Relaxed structures: BaSnTi2O6

In BaSnTi2O6, one O atom in 24 (site 4 of 4) was replaced by N, F or Cl. All runs used one cell of 40 atoms, in which the atoms and the lattice relaxed.

BaSnTi2O6 (P4mm), relaxed in PBEsol:
{"group": "P4mm", "cell": {"a": 3.879, "c": 8.459}, "sites": [["Ba", "1b", 0.5, 0.5, 0.6885], ["O", "1a", 0, 0, 0.2204], ["O", "1a", 0, 0, 0.7456], ["O", "2c", 0, 0.5, 0.4733], ["O", "2c", 0, 0.5, 0.9889], ["Sn", "1b", 0.5, 0.5, 0.1742], ["Ti", "1a", 0, 0, 0.4311], ["Ti", "1a", 0, 0, 0.9559]]}

BaSnTi2O6 (P4mm), relaxed in r2SCAN+D3(BJ):
{"group": "P4mm", "cell": {"a": 3.874, "c": 8.634}, "sites": [["Ba", "1b", 0.5, 0.5, 0.685], ["O", "1a", 0, 0, 0.2204], ["O", "1a", 0, 0, 0.7525], ["O", "2c", 0, 0.5, 0.4727], ["O", "2c", 0, 0.5, 0.9923], ["Sn", "1b", 0.5, 0.5, 0.1692], ["Ti", "1a", 0, 0, 0.4261], ["Ti", "1a", 0, 0, 0.9569]]}

BaSnTi2O6 (P4mm), relaxed in CAM-B3LYP (doubtful: it relaxed to a cell whose proportions differ from the given one's by over 8%):
{"group": "P4mm", "cell": {"a": 3.832, "c": 9.327}, "sites": [["Ba", "1a", 0, 0, 0.6658], ["O", "1b", 0.5, 0.5, 0.2301], ["O", "1b", 0.5, 0.5, 0.7699], ["O", "2c", 0, 0.5, 0.0001], ["O", "2c", 0, 0.5, 0.472], ["Sn", "1a", 0, 0, 0.1587], ["Ti", "1b", 0.5, 0.5, 0.4164], ["Ti", "1b", 0.5, 0.5, 0.9548]]}

BaSnTi2O6 (P4mm), relaxed in HSE06 (doubtful: it relaxed to a cell whose proportions differ from the given one's by over 8%):
{"group": "P4mm", "cell": {"a": 3.835, "c": 9.123}, "sites": [["Ba", "1a", 0, 0, 0.6703], ["O", "1b", 0.5, 0.5, 0.2262], ["O", "1b", 0.5, 0.5, 0.7656], ["O", "2c", 0, 0.5, 0.4721], ["O", "2c", 0, 0.5, 0.9988], ["Sn", "1a", 0, 0, 0.1621], ["Ti", "1b", 0.5, 0.5, 0.418], ["Ti", "1b", 0.5, 0.5, 0.956]]}

N substituting for O (site 4 of 4) in BaSnTi2O6 (P4mm), 1 in 24, relaxed in PBEsol:
{"group": "I4mm", "cell": {"a": 7.677, "c": 17.556}, "sites": [["Ba", "8c", 0.2495, 0.2495, 0.1595], ["N", "2a", 0, 0, 0.3921], ["O", "2a", 0, 0, 0.12], ["O", "2a", 0, 0, 0.6244], ["O", "2a", 0, 0, 0.8889], ["O", "4b", 0, 0.5, 0.1237], ["O", "4b", 0, 0.5, 0.3889], ["O", "8d", 0, 0.2503, 0.5046], ["O", "8d", 0, 0.2503, 0.7632], ["O", "8d", 0, 0.2513, 0.2628], ["O", "8d", 0, 0.2519, 0.0021], ["Sn", "8c", 0.2399, 0.2399, 0.4156], ["Ti", "2a", 0, 0, 0.0191], ["Ti", "2a", 0, 0, 0.2875], ["Ti", "2a", 0, 0, 0.5233], ["Ti", "2a", 0, 0, 0.7883], ["Ti", "4b", 0, 0.5, 0.0231], ["Ti", "4b", 0, 0.5, 0.287]]}

N substituting for O (site 4 of 4) in BaSnTi2O6 (P4mm), 1 in 24, relaxed in r2SCAN+D3(BJ):
{"group": "I4mm", "cell": {"a": 7.687, "c": 17.665}, "sites": [["Ba", "8c", 0.2495, 0.2495, 0.1595], ["N", "2a", 0, 0, 0.3921], ["O", "2a", 0, 0, 0.1187], ["O", "2a", 0, 0, 0.6229], ["O", "2a", 0, 0, 0.8893], ["O", "4b", 0, 0.5, 0.1222], ["O", "4b", 0, 0.5, 0.3892], ["O", "8d", 0, 0.2502, 0.5037], ["O", "8d", 0, 0.2503, 0.7637], ["O", "8d", 0, 0.2515, 0.2631], ["O", "8d", 0, 0.252, 0.0017], ["Sn", "8c", 0.2398, 0.2398, 0.4166], ["Ti", "2a", 0, 0, 0.0186], ["Ti", "2a", 0, 0, 0.2883], ["Ti", "2a", 0, 0, 0.5229], ["Ti", "2a", 0, 0, 0.7894], ["Ti", "4b", 0, 0.5, 0.0226], ["Ti", "4b", 0, 0.5, 0.288]]}

N substituting for O (site 4 of 4) in BaSnTi2O6 (P4mm), 1 in 24, relaxed in HSE06:
{"group": "I4mm", "cell": {"a": 7.618, "c": 18.484}, "sites": [["Ba", "8c", 0.2495, 0.2495, 0.1658], ["N", "2a", 0, 0, 0.3909], ["O", "2a", 0, 0, 0.1138], ["O", "2a", 0, 0, 0.6169], ["O", "2a", 0, 0, 0.8864], ["O", "4b", 0, 0.5, 0.1172], ["O", "4b", 0, 0.5, 0.3866], ["O", "8d", 0, 0.2503, 0.7638], ["O", "8d", 0, 0.2504, 0.5008], ["O", "8d", 0, 0.2513, 0.264], ["O", "8d", 0, 0.2522, 0.9991], ["Sn", "8c", 0.2399, 0.2399, 0.419], ["Ti", "2a", 0, 0, 0.0194], ["Ti", "2a", 0, 0, 0.2922], ["Ti", "2a", 0, 0, 0.5226], ["Ti", "2a", 0, 0, 0.792], ["Ti", "4b", 0, 0.5, 0.0232], ["Ti", "4b", 0, 0.5, 0.2909]]}

F substituting for O (site 4 of 4) in BaSnTi2O6 (P4mm), 1 in 24, spin-polarized, relaxed in PBEsol:
{"group": "I4mm", "cell": {"a": 7.878, "c": 15.823}, "sites": [["Ba", "8c", 0.2497, 0.2497, 0.6456], ["F", "2a", 0, 0, 0.3918], ["O", "2a", 0, 0, 0.1419], ["O", "2a", 0, 0, 0.641], ["O", "2a", 0, 0, 0.8926], ["O", "4b", 0, 0.5, 0.1395], ["O", "4b", 0, 0.5, 0.3924], ["O", "8d", 0, 0.248, 0.513], ["O", "8d", 0, 0.2486, 0.2686], ["O", "8d", 0, 0.249, 0.0128], ["O", "8d", 0, 0.2493, 0.7693], ["Sn", "8c", 0.2429, 0.2429, 0.8984], ["Ti", "2a", 0, 0, 0.0161], ["Ti", "2a", 0, 0, 0.2625], ["Ti", "2a", 0, 0, 0.5235], ["Ti", "2a", 0, 0, 0.7719], ["Ti", "4b", 0, 0.5, 0.0184], ["Ti", "4b", 0, 0.5, 0.2739]]}

F substituting for O (site 4 of 4) in BaSnTi2O6 (P4mm), 1 in 24, spin-polarized, relaxed in r2SCAN+D3(BJ) (doubtful):
{"group": "I4mm", "cell": {"a": 7.883, "c": 16.007}, "sites": [["Ba", "8c", 0.2493, 0.2493, 0.6485], ["F", "2a", 0, 0, 0.3907], ["O", "2a", 0, 0, 0.1407], ["O", "2a", 0, 0, 0.6371], ["O", "2a", 0, 0, 0.8926], ["O", "4b", 0, 0.5, 0.1358], ["O", "4b", 0, 0.5, 0.3917], ["O", "8d", 0, 0.2478, 0.5092], ["O", "8d", 0, 0.2491, 0.2669], ["O", "8d", 0, 0.2492, 0.7671], ["O", "8d", 0, 0.2493, 0.011], ["Sn", "8c", 0.2454, 0.2454, 0.9054], ["Ti", "2a", 0, 0, 0.0174], ["Ti", "2a", 0, 0, 0.2621], ["Ti", "2a", 0, 0, 0.5238], ["Ti", "2a", 0, 0, 0.7762], ["Ti", "4b", 0, 0.5, 0.0193], ["Ti", "4b", 0, 0.5, 0.2767]]}

Cl substituting for O (site 4 of 4) in BaSnTi2O6 (P4mm), 1 in 24, spin-polarized, relaxed in PBEsol:
{"group": "I4mm", "cell": {"a": 7.77, "c": 17.396}, "sites": [["Ba", "8c", 0.2422, 0.2422, 0.6557], ["Cl", "2a", 0, 0, 0.3837], ["O", "2a", 0, 0, 0.1332], ["O", "2a", 0, 0, 0.6313], ["O", "2a", 0, 0, 0.8925], ["O", "4b", 0, 0.5, 0.1257], ["O", "4b", 0, 0.5, 0.3874], ["O", "8d", 0, 0.2474, 0.007], ["O", "8d", 0, 0.2485, 0.7651], ["O", "8d", 0, 0.2495, 0.5095], ["O", "8d", 0, 0.2518, 0.2538], ["Sn", "8c", 0.2396, 0.2396, 0.9195], ["Ti", "2a", 0, 0, 0.027], ["Ti", "2a", 0, 0, 0.25], ["Ti", "2a", 0, 0, 0.529], ["Ti", "2a", 0, 0, 0.7875], ["Ti", "4b", 0, 0.5, 0.0243], ["Ti", "4b", 0, 0.5, 0.2842]]}
